Computed properties of MnPd3Ag4 (Immm)

This crystal was built from MnPd3Cu4 (Immm) by replacing Cu by Ag.

r2SCAN: meta-GGA DFT (VASP), gave the structure
PBEsol: plane-wave DFT (VASP), relaxed for itself
MACE-MPA-0: machine-learned potential, relaxed for itself

Computing times, on virtual CPUs of a shared Intel Xeon server
Method | k-points | One run
r2SCAN (VASP) | 9×9×9 | not given
PBEsol (VASP) | 9×9×9 | not given
MACE-MPA-0 | n/a | under 1 s on 1 CPU
PBEsol+DMFT (w2dynamics) | 10×10×10 | 13 min on 16 CPUs
One run is the wall time to compute the 8-atom cell from scratch, at fixed geometry with those k-points, plus any analysis of its bands, orbitals and charges, which differs between methods. DMFT's k-points and times are for primitive cells, which can have fewer atoms, and one run covers its bands and all the iterations of its loop.

The formation energy's elemental references include antiferromagnetic fcc Mn. The density of states is a broadened average over interpolated bands, and can be 20% or more from the value at the Fermi level itself. The spins were started parallel, and another order may lie lower.

Property | r2SCAN | PBEsol | MACE-MPA-0
Formation energy (eV/atom) | −0.185 | −0.074 | −0.110
Spin moment per atom (μB) | 0.59 | 0.57 | n/a
Volume per atom (Å³) | 16.09 | 15.46 | 16.58
Bulk modulus (GPa) | n/a | n/a | 108
Density of states at E_F (states/eV per atom) | 0.29 | 0.35 | n/a

It has no band gap in r2SCAN. Dynamical mean-field theory (PBEsol+DMFT in w2dynamics; U = 6 eV and J = 0.76 eV on Mn d; U = 5.1 eV and J = 0.7 eV on Pd d) describes the paramagnet at 600 K. Such results depend on U and J. The paramagnet is a metal whose carriers scatter strongly off the large moments of Mn, so no mass enhancement is given. It has unscreened d moments of up to 4.1 μB.

At 0 K, MACE-MPA-0 finds no imaginary vibration in a supercell of 32 atoms.

The crystal is orthorhombic (Immm). Its primitive cell in fractional coordinates:
a, b, c = 3.92, 4.091, 8.51 Å; α, β, γ = 103.91°, 103.32°, 90°
Mn 0 0 0
Ag 0.7499 0.7499 0.4999
Ag 0.2501 0.2501 0.5001
Ag 0.1232 0.6232 0.2464
Ag 0.8768 0.3768 0.7536
Pd 0.5 0.5 0
Pd 0.3802 0.8802 0.7604
Pd 0.6198 0.1198 0.2396